Relaxed structures: ScGaAl2N4

A uniaxial stress strained ScGaAl2N4 along [0001]. Positive strain is tensile. Indices refer to the conventional cell of the ordered crystal (P3m1). The atoms and the rest of the lattice relaxed, so that the only stress is the imposed one.

ScGaAl2N4 (P3m1), relaxed in LDA (VASP):
{"group": "P3m1", "cell": {"a": 3.192, "c": 10.295}, "sites": [["Al", "1a", 0, 0, 0.7468], ["Al", "1c", "2/3", "1/3", 0.5112], ["Ga", "1c", "2/3", "1/3", 0.99], ["N", "1a", 0, 0, 0.4574], ["N", "1a", 0, 0, 0.9311], ["N", "1c", "2/3", "1/3", 0.1776], ["N", "1c", "2/3", "1/3", 0.6948], ["Sc", "1a", 0, 0, 0.2511]]}

ScGaAl2N4 (P3m1), relaxed in SCAN (VASP):
{"group": "P3m1", "cell": {"a": 3.214, "c": 10.383}, "sites": [["Al", "1a", 0, 0, 0.7466], ["Al", "1c", "2/3", "1/3", 0.5126], ["Ga", "1c", "2/3", "1/3", 0.9887], ["N", "1a", 0, 0, 0.4593], ["N", "1a", 0, 0, 0.9296], ["N", "1c", "2/3", "1/3", 0.1768], ["N", "1c", "2/3", "1/3", 0.6949], ["Sc", "1a", 0, 0, 0.2515]]}

ScGaAl2N4 (P3m1), relaxed in mBEEF (VASP):
{"group": "P3m1", "cell": {"a": 3.213, "c": 10.379}, "sites": [["Al", "1a", 0, 0, 0.7466], ["Al", "1c", "2/3", "1/3", 0.5133], ["Ga", "1c", "2/3", "1/3", 0.9878], ["N", "1a", 0, 0, 0.4599], ["N", "1a", 0, 0, 0.9296], ["N", "1c", "2/3", "1/3", 0.1761], ["N", "1c", "2/3", "1/3", 0.6954], ["Sc", "1a", 0, 0, 0.2514]]}

ScGaAl2N4 (P3m1), -0.5% uniaxial strain along [0001], relaxed in r2SCAN (VASP):
{"group": "P3m1", "cell": {"a": 3.221, "c": 10.349}, "sites": [["Al", "1a", 0, 0, 0.7465], ["Al", "1c", "2/3", "1/3", 0.5125], ["Ga", "1c", "2/3", "1/3", 0.989], ["N", "1a", 0, 0, 0.459], ["N", "1a", 0, 0, 0.9299], ["N", "1c", "2/3", "1/3", 0.1771], ["N", "1c", "2/3", "1/3", 0.6952], ["Sc", "1a", 0, 0, 0.2508]]}

ScGaAl2N4 (P3m1), -0.5% uniaxial strain along [0001], relaxed in LDA (VASP):
{"group": "P3m1", "cell": {"a": 3.196, "c": 10.244}, "sites": [["Al", "1a", 0, 0, 0.7465], ["Al", "1c", "2/3", "1/3", 0.5109], ["Ga", "1c", "2/3", "1/3", 0.9898], ["N", "1a", 0, 0, 0.4576], ["N", "1a", 0, 0, 0.9314], ["N", "1c", "2/3", "1/3", 0.178], ["N", "1c", "2/3", "1/3", 0.695], ["Sc", "1a", 0, 0, 0.2508]]}

ScGaAl2N4 (P3m1), -0.5% uniaxial strain along [0001], relaxed in SCAN (VASP):
{"group": "P3m1", "cell": {"a": 3.218, "c": 10.333}, "sites": [["Al", "1a", 0, 0, 0.7463], ["Al", "1c", "2/3", "1/3", 0.5121], ["Ga", "1c", "2/3", "1/3", 0.9891], ["N", "1a", 0, 0, 0.4592], ["N", "1a", 0, 0, 0.93], ["N", "1c", "2/3", "1/3", 0.1773], ["N", "1c", "2/3", "1/3", 0.6949], ["Sc", "1a", 0, 0, 0.2512]]}

ScGaAl2N4 (P3m1), -0.5% uniaxial strain along [0001], relaxed in mBEEF (VASP):
{"group": "P3m1", "cell": {"a": 3.217, "c": 10.325}, "sites": [["Al", "1a", 0, 0, 0.7463], ["Al", "1c", "2/3", "1/3", 0.5131], ["Ga", "1c", "2/3", "1/3", 0.9874], ["N", "1a", 0, 0, 0.4601], ["N", "1a", 0, 0, 0.9299], ["N", "1c", "2/3", "1/3", 0.1765], ["N", "1c", "2/3", "1/3", 0.6957], ["Sc", "1a", 0, 0, 0.251]]}

ScGaAl2N4 (P3m1), -1% uniaxial strain along [0001], relaxed in r2SCAN (VASP):
{"group": "P3m1", "cell": {"a": 3.225, "c": 10.297}, "sites": [["Al", "1a", 0, 0, 0.7462], ["Al", "1c", "2/3", "1/3", 0.5122], ["Ga", "1c", "2/3", "1/3", 0.9888], ["N", "1a", 0, 0, 0.4592], ["N", "1a", 0, 0, 0.9302], ["N", "1c", "2/3", "1/3", 0.1775], ["N", "1c", "2/3", "1/3", 0.6954], ["Sc", "1a", 0, 0, 0.2505]]}

ScGaAl2N4 (P3m1), -1% uniaxial strain along [0001], relaxed in LDA (VASP):
{"group": "P3m1", "cell": {"a": 3.201, "c": 10.192}, "sites": [["Al", "1a", 0, 0, 0.7461], ["Al", "1c", "2/3", "1/3", 0.5105], ["Ga", "1c", "2/3", "1/3", 0.9896], ["N", "1a", 0, 0, 0.4579], ["N", "1a", 0, 0, 0.9318], ["N", "1c", "2/3", "1/3", 0.1784], ["N", "1c", "2/3", "1/3", 0.6953], ["Sc", "1a", 0, 0, 0.2504]]}

ScGaAl2N4 (P3m1), -1% uniaxial strain along [0001], relaxed in SCAN (VASP):
{"group": "P3m1", "cell": {"a": 3.222, "c": 10.282}, "sites": [["Al", "1a", 0, 0, 0.7458], ["Al", "1c", "2/3", "1/3", 0.5117], ["Ga", "1c", "2/3", "1/3", 0.9891], ["N", "1a", 0, 0, 0.4593], ["N", "1a", 0, 0, 0.9303], ["N", "1c", "2/3", "1/3", 0.1779], ["N", "1c", "2/3", "1/3", 0.6949], ["Sc", "1a", 0, 0, 0.251]]}

ScGaAl2N4 (P3m1), -1% uniaxial strain along [0001], relaxed in mBEEF (VASP):
{"group": "P3m1", "cell": {"a": 3.221, "c": 10.274}, "sites": [["Al", "1a", 0, 0, 0.746], ["Al", "1c", "2/3", "1/3", 0.5129], ["Ga", "1c", "2/3", "1/3", 0.9869], ["N", "1a", 0, 0, 0.4605], ["N", "1a", 0, 0, 0.9302], ["N", "1c", "2/3", "1/3", 0.1769], ["N", "1c", "2/3", "1/3", 0.696], ["Sc", "1a", 0, 0, 0.2506]]}

ScGaAl2N4 (P3m1), -1.5% uniaxial strain along [0001], relaxed in r2SCAN (VASP):
{"group": "P3m1", "cell": {"a": 3.23, "c": 10.245}, "sites": [["Al", "1a", 0, 0, 0.7459], ["Al", "1c", "2/3", "1/3", 0.5119], ["Ga", "1c", "2/3", "1/3", 0.9885], ["N", "1a", 0, 0, 0.4594], ["N", "1a", 0, 0, 0.9306], ["N", "1c", "2/3", "1/3", 0.178], ["N", "1c", "2/3", "1/3", 0.6957], ["Sc", "1a", 0, 0, 0.2501]]}

ScGaAl2N4 (P3m1), -1.5% uniaxial strain along [0001], relaxed in PBEsol (Quantum ESPRESSO):
{"group": "P3m1", "cell": {"a": 3.229, "c": 10.206}, "sites": [["Al", "1a", 0, 0, 0.7456], ["Al", "1c", "2/3", "1/3", 0.5101], ["Ga", "1c", "2/3", "1/3", 0.9895], ["N", "1a", 0, 0, 0.4579], ["N", "1a", 0, 0, 0.9319], ["N", "1c", "2/3", "1/3", 0.1797], ["N", "1c", "2/3", "1/3", 0.6955], ["Sc", "1a", 0, 0, 0.2498]]}

ScGaAl2N4 (P3m1), -1.5% uniaxial strain along [0001], relaxed in LDA (VASP):
{"group": "P3m1", "cell": {"a": 3.206, "c": 10.141}, "sites": [["Al", "1a", 0, 0, 0.7458], ["Al", "1c", "2/3", "1/3", 0.5102], ["Ga", "1c", "2/3", "1/3", 0.9893], ["N", "1a", 0, 0, 0.4581], ["N", "1a", 0, 0, 0.9321], ["N", "1c", "2/3", "1/3", 0.1789], ["N", "1c", "2/3", "1/3", 0.6955], ["Sc", "1a", 0, 0, 0.25]]}

ScGaAl2N4 (P3m1), -1.5% uniaxial strain along [0001], relaxed in SCAN (VASP):
{"group": "P3m1", "cell": {"a": 3.226, "c": 10.23}, "sites": [["Al", "1a", 0, 0, 0.7455], ["Al", "1c", "2/3", "1/3", 0.5117], ["Ga", "1c", "2/3", "1/3", 0.9882], ["N", "1a", 0, 0, 0.4599], ["N", "1a", 0, 0, 0.9304], ["N", "1c", "2/3", "1/3", 0.1781], ["N", "1c", "2/3", "1/3", 0.6954], ["Sc", "1a", 0, 0, 0.2508]]}

ScGaAl2N4 (P3m1), -1.5% uniaxial strain along [0001], relaxed in mBEEF (VASP):
{"group": "P3m1", "cell": {"a": 3.226, "c": 10.222}, "sites": [["Al", "1a", 0, 0, 0.7457], ["Al", "1c", "2/3", "1/3", 0.5125], ["Ga", "1c", "2/3", "1/3", 0.987], ["N", "1a", 0, 0, 0.4605], ["N", "1a", 0, 0, 0.9306], ["N", "1c", "2/3", "1/3", 0.1772], ["N", "1c", "2/3", "1/3", 0.6962], ["Sc", "1a", 0, 0, 0.2502]]}

ScGaAl2N4 (P3m1), -1.5% uniaxial strain along [0001], other dimensions held, relaxed in r2SCAN (VASP):
{"group": "P3m1", "cell": {"a": 3.217, "c": 10.245}, "sites": [["Al", "1a", 0, 0, 0.746], ["Al", "1c", "2/3", "1/3", 0.512], ["Ga", "1c", "2/3", "1/3", 0.9886], ["N", "1a", 0, 0, 0.4594], ["N", "1a", 0, 0, 0.9304], ["N", "1c", "2/3", "1/3", 0.1776], ["N", "1c", "2/3", "1/3", 0.6956], ["Sc", "1a", 0, 0, 0.2505]]}

ScGaAl2N4 (P3m1), -1.5% uniaxial strain along [0001], other dimensions held, relaxed in PBEsol (Quantum ESPRESSO):
{"group": "P3m1", "cell": {"a": 3.216, "c": 10.206}, "sites": [["Al", "1a", 0, 0, 0.7457], ["Al", "1c", "2/3", "1/3", 0.5103], ["Ga", "1c", "2/3", "1/3", 0.9895], ["N", "1a", 0, 0, 0.4578], ["N", "1a", 0, 0, 0.9317], ["N", "1c", "2/3", "1/3", 0.1793], ["N", "1c", "2/3", "1/3", 0.6954], ["Sc", "1a", 0, 0, 0.2502]]}

ScGaAl2N4 (P3m1), -1.5% uniaxial strain along [0001], other dimensions held, relaxed in LDA (VASP):
{"group": "P3m1", "cell": {"a": 3.192, "c": 10.141}, "sites": [["Al", "1a", 0, 0, 0.7459], ["Al", "1c", "2/3", "1/3", 0.5104], ["Ga", "1c", "2/3", "1/3", 0.9894], ["N", "1a", 0, 0, 0.4581], ["N", "1a", 0, 0, 0.9319], ["N", "1c", "2/3", "1/3", 0.1785], ["N", "1c", "2/3", "1/3", 0.6954], ["Sc", "1a", 0, 0, 0.2504]]}

ScGaAl2N4 (P3m1), -1.5% uniaxial strain along [0001], other dimensions held, relaxed in SCAN (VASP):
{"group": "P3m1", "cell": {"a": 3.214, "c": 10.23}, "sites": [["Al", "1a", 0, 0, 0.7457], ["Al", "1c", "2/3", "1/3", 0.5119], ["Ga", "1c", "2/3", "1/3", 0.9881], ["N", "1a", 0, 0, 0.4599], ["N", "1a", 0, 0, 0.9303], ["N", "1c", "2/3", "1/3", 0.1777], ["N", "1c", "2/3", "1/3", 0.6955], ["Sc", "1a", 0, 0, 0.251]]}

ScGaAl2N4 (P3m1), -1.5% uniaxial strain along [0001], other dimensions held, relaxed in mBEEF (VASP):
{"group": "P3m1", "cell": {"a": 3.213, "c": 10.222}, "sites": [["Al", "1a", 0, 0, 0.7458], ["Al", "1c", "2/3", "1/3", 0.5127], ["Ga", "1c", "2/3", "1/3", 0.9871], ["N", "1a", 0, 0, 0.4605], ["N", "1a", 0, 0, 0.9303], ["N", "1c", "2/3", "1/3", 0.1769], ["N", "1c", "2/3", "1/3", 0.6961], ["Sc", "1a", 0, 0, 0.2506]]}
